Crystal record: W2O2I7Br (P1)

This crystal was built from WOBr4 (I4) by replacing 87.5% of the Br by I in an ordered pattern.

How was it computed?
The geometry is from r2SCAN+rVV10 (our DFT code, 500 eV cutoff). Single-point runs followed with the hybrid HSE06 (VASP) and the hybrid HISS+SOC (our DFT code). Values from rVV10 (our DFT code) follow a separate relaxation.

Computing times, on virtual CPUs of a shared AMD EPYC server
Method | k-points | One run
r2SCAN+rVV10 (our DFT code) | 4×4×4 | 1.7 min on 2 CPUs
rVV10 (our DFT code) | 4×4×4 | 2.4 min on 1 CPU
r2SCAN (our DFT code) | 4×4×4 | 1.8 min on 1 CPU
HSE06 (VASP) | 2×2×2 | not given
HISS+SOC (our DFT code) | 2×2×2 | 3.9 min on 4 CPUs
One run is the wall time to compute the 12-atom cell from scratch, at fixed geometry with those k-points, plus any analysis of its bands, orbitals and charges, which differs between methods.

The formation energy's elemental references include the Br2 molecule and the I2 molecule. HISS is a doubly range-separated hybrid on PBE, with exact exchange only at middle range.

Where are the atoms?
Triclinic, P1 (No. 1), with a = 7.178 Å, b = 7.223 Å, c = 7.571 Å, α = 74.7°, β = 74.6°, γ = 87.2°
O (0.004, 0.999, 0.725), (0.004, 0.999, 0.225)
I (0.667, 0.182, 0.013), (0.665, 0.183, 0.514), (0.807, 0.660, 0.109), (0.805, 0.661, 0.611), (0.339, 0.813, 0.437), (0.196, 0.339, 0.841), (0.194, 0.341, 0.340)
Br (0.313, 0.826, 0.940)
W (0.004, 0.998, 0.975), (0.003, 0.000, 0.475)

What does the calculation predict?
Band gap (eV): r2SCAN+rVV10 gives 0.00, HSE06 gives 0.30, rVV10 gives 0.00, HISS+SOC gives 0.21
Formation energy (eV/atom): r2SCAN+rVV10 gives −0.952, rVV10 gives −1.013
Volume per atom (Å³): r2SCAN+rVV10 gives 30.40, rVV10 gives 30.84
Bulk modulus (GPa): rVV10 gives 31
Shear modulus (GPa): rVV10 gives 16

It has no band gap in r2SCAN+rVV10.

What is known of its stability?
At 0 K, r2SCAN+rVV10 finds no imaginary vibration at the zone centre.